Relaxed structures: CoAu2CuSn4

One point defect at a time was put into CoAu2CuSn4: Sn vacancy (next to 3 Au and 3 Cu); Au vacancy (next to 1 Au, 1 Cu and 6 Sn); Cu-on-Au antisite (next to 1 Au, 1 Cu and 6 Sn). The perfect cell has 32 atoms. Its lattice was held, and the atoms relaxed.

A neutral Sn vacancy (next to 3 Au and 3 Cu) in CoAu2CuSn4 (P3m1), 32-atom cell, relaxed in r2SCAN:
{"group": "P3m1", "cell": {"a": 8.28, "c": 10.794}, "sites": [["Au", "1c", "2/3", "1/3", 0.2594], ["Au", "1c", "2/3", "1/3", 0.9878], ["Au", "3d", 0.1658, 0.3316, 0.9843], ["Au", "3d", 0.1664, 0.3329, 0.2656], ["Co", "1c", "2/3", "1/3", 0.7407], ["Co", "3d", 0.1653, 0.3306, 0.7397], ["Cu", "1c", "2/3", "1/3", 0.5129], ["Cu", "3d", 0.1691, 0.3382, 0.513], ["Sn", "1a", 0, 0, 0.8402], ["Sn", "1b", "1/3", "2/3", 0.1188], ["Sn", "1b", "1/3", "2/3", 0.6409], ["Sn", "3d", 0.3269, 0.1634, 0.1284], ["Sn", "3d", 0.3325, 0.1663, 0.634], ["Sn", "3d", 0.5004, 0.0007, 0.3979], ["Sn", "3d", 0.5011, 0.0023, 0.8376]]}

A neutral Sn vacancy (next to 3 Au and 3 Cu) in CoAu2CuSn4 (P3m1), 32-atom cell, relaxed in PBEsol:
{"group": "P3m1", "cell": {"a": 8.241, "c": 10.702}, "sites": [["Au", "1c", "2/3", "1/3", 0.2593], ["Au", "1c", "2/3", "1/3", 0.9879], ["Au", "3d", 0.1657, 0.3313, 0.265], ["Au", "3d", 0.166, 0.332, 0.9852], ["Co", "1c", "2/3", "1/3", 0.7405], ["Co", "3d", 0.1654, 0.3309, 0.7398], ["Cu", "1c", "2/3", "1/3", 0.5122], ["Cu", "3d", 0.1679, 0.3357, 0.512], ["Sn", "1a", 0, 0, 0.8411], ["Sn", "1b", "1/3", "2/3", 0.1209], ["Sn", "1b", "1/3", "2/3", 0.6393], ["Sn", "3d", 0.3279, 0.1639, 0.1276], ["Sn", "3d", 0.3324, 0.1662, 0.6336], ["Sn", "3d", 0.5001, 0.0003, 0.3979], ["Sn", "3d", 0.501, 0.0019, 0.8393]]}

A neutral Au vacancy (next to 1 Au, 1 Cu and 6 Sn) in CoAu2CuSn4 (P3m1), 32-atom cell, relaxed in r2SCAN:
{"group": "P3m1", "cell": {"a": 8.28, "c": 10.794}, "sites": [["Au", "1a", 0, 0, 0.9903], ["Au", "3d", 0.0075, 0.5037, 0.9872], ["Au", "3d", 0.5005, 0.0011, 0.2619], ["Co", "1a", 0, 0, 0.742], ["Co", "3d", 0.5008, 0.0016, 0.7414], ["Cu", "1a", 0, 0, 0.5114], ["Cu", "3d", 0.5026, 0.0051, 0.5124], ["Sn", "1b", "1/3", "2/3", 0.404], ["Sn", "1b", "1/3", "2/3", 0.8404], ["Sn", "1c", "2/3", "1/3", 0.1174], ["Sn", "1c", "2/3", "1/3", 0.6326], ["Sn", "3d", 0.1584, 0.3168, 0.133], ["Sn", "3d", 0.1659, 0.3319, 0.6383], ["Sn", "3d", 0.3133, 0.1567, 0.3865], ["Sn", "3d", 0.3313, 0.1656, 0.8396]]}

A neutral Au vacancy (next to 1 Au, 1 Cu and 6 Sn) in CoAu2CuSn4 (P3m1), 32-atom cell, relaxed in PBEsol:
{"group": "P3m1", "cell": {"a": 8.241, "c": 10.702}, "sites": [["Au", "1a", 0, 0, 0.9891], ["Au", "3d", 0.0083, 0.5041, 0.9881], ["Au", "3d", 0.5007, 0.0014, 0.2612], ["Co", "1a", 0, 0, 0.7421], ["Co", "3d", 0.5008, 0.0016, 0.7412], ["Cu", "1a", 0, 0, 0.5123], ["Cu", "3d", 0.5027, 0.0055, 0.5113], ["Sn", "1b", "1/3", "2/3", 0.4033], ["Sn", "1b", "1/3", "2/3", 0.8415], ["Sn", "1c", "2/3", "1/3", 0.1169], ["Sn", "1c", "2/3", "1/3", 0.6321], ["Sn", "3d", 0.1572, 0.3144, 0.1338], ["Sn", "3d", 0.1661, 0.3322, 0.6377], ["Sn", "3d", 0.3116, 0.1558, 0.3861], ["Sn", "3d", 0.3323, 0.1662, 0.841]]}

A neutral Cu-on-Au antisite (next to 1 Au, 1 Cu and 6 Sn) in CoAu2CuSn4 (P3m1), 32-atom cell, relaxed in r2SCAN:
{"group": "P3m1", "cell": {"a": 8.28, "c": 10.794}, "sites": [["Au", "1a", 0, 0, 0.9886], ["Au", "3d", 0.0044, 0.5022, 0.987], ["Au", "3d", 0.5001, 0.0002, 0.2618], ["Co", "1a", 0, 0, 0.7418], ["Co", "3d", 0.5003, 0.0007, 0.7414], ["Cu", "1a", 0, 0, 0.2603], ["Cu", "1a", 0, 0, 0.5103], ["Cu", "3d", 0.502, 0.004, 0.5125], ["Sn", "1b", "1/3", "2/3", 0.4001], ["Sn", "1b", "1/3", "2/3", 0.8395], ["Sn", "1c", "2/3", "1/3", 0.1209], ["Sn", "1c", "2/3", "1/3", 0.6372], ["Sn", "3d", 0.162, 0.3239, 0.1305], ["Sn", "3d", 0.1662, 0.3324, 0.6381], ["Sn", "3d", 0.322, 0.161, 0.3892], ["Sn", "3d", 0.3327, 0.1663, 0.8399]]}

A neutral Cu-on-Au antisite (next to 1 Au, 1 Cu and 6 Sn) in CoAu2CuSn4 (P3m1), 32-atom cell, relaxed in PBEsol:
{"group": "P3m1", "cell": {"a": 8.241, "c": 10.702}, "sites": [["Au", "1a", 0, 0, 0.9887], ["Au", "3d", 0.005, 0.5025, 0.9875], ["Au", "3d", 0.5002, 0.0005, 0.2612], ["Co", "1a", 0, 0, 0.7417], ["Co", "3d", 0.5004, 0.0007, 0.7413], ["Cu", "1a", 0, 0, 0.2602], ["Cu", "1a", 0, 0, 0.5099], ["Cu", "3d", 0.502, 0.0039, 0.5118], ["Sn", "1b", "1/3", "2/3", 0.4], ["Sn", "1b", "1/3", "2/3", 0.8404], ["Sn", "1c", "2/3", "1/3", 0.1202], ["Sn", "1c", "2/3", "1/3", 0.6364], ["Sn", "3d", 0.1619, 0.3238, 0.1302], ["Sn", "3d", 0.1662, 0.3324, 0.6375], ["Sn", "3d", 0.3225, 0.1613, 0.39], ["Sn", "3d", 0.3329, 0.1665, 0.8413]]}
